HfZrGe4Si2O16 (C2/m)

HfZrGe4Si2O16 was modelled from HfTi2SiO8 (P2/m; itself made from TiO2 by substitution) by replacing Ti by Ge, then replacing 50% of the Hf by Zr in an ordered pattern.

PBEsol: plane-wave DFT (VASP), gave the structure
PBE0@PBE: hybrid DFT (GPAW), at the PBEsol geometry
SevenNet-l3i5: machine-learned potential, relaxed for itself

Computing times, on virtual CPUs of a shared server
Method | k-points | One run
PBEsol (VASP) | 3×3×3 | not given
r2SCAN (VASP) | 3×3×3 | not given
PBE0@PBE (GPAW) | 2×2×2 | 9.5 min on 4 CPUs
SevenNet-l3i5 | n/a | 2 s on 1 CPU
One run is the wall time to compute the 24-atom cell from scratch, at fixed geometry with those k-points, plus any analysis of its bands, orbitals and charges, which differs between methods.

data_HfZrGe4Si2O16
_symmetry_space_group_name_H-M 'C2/m'
_symmetry_Int_Tables_number 12
_cell_length_a 8.895
_cell_length_b 5.85
_cell_length_c 10.046
_cell_angle_alpha 90
_cell_angle_beta 116.02
_cell_angle_gamma 90
loop_
_atom_site_label
_atom_site_fract_x
_atom_site_fract_y
_atom_site_fract_z
O1 0.3851 0.2506 0.0888
O2 0.1713 0 0.1356
O3 0.6704 0 0.1346
O4 0.3354 0.2521 0.3886
O5 0.5676 0 0.3239
O6 0.0691 0 0.3261
Si1 0.25 0 0
Ge1 0.1151 0.25 0.2295
Zr1 0 0.5 0.5
Hf1 0 0 0.5

Property | Method and value
Band gap (eV) | PBEsol gives 1.71, PBE0@PBE gives 4.41
Formation energy (eV/atom) | PBEsol gives −2.404, SevenNet-l3i5 gives −2.232
Volume per atom (Å³) | PBEsol gives 9.79, SevenNet-l3i5 gives 10.04
Bulk modulus (GPa) | SevenNet-l3i5 gives 223
Harmonic-mean electron mass (m_e) | PBEsol gives 0.407
Harmonic-mean hole mass (m_e) | PBEsol gives 1.67

In PBEsol the gap is direct in this ordered cell; the valence edge is mainly O p; the conduction edge is mainly Ge s, Zr d and Hf d.

At 0 K, SevenNet-l3i5 finds no imaginary vibration at the zone centre.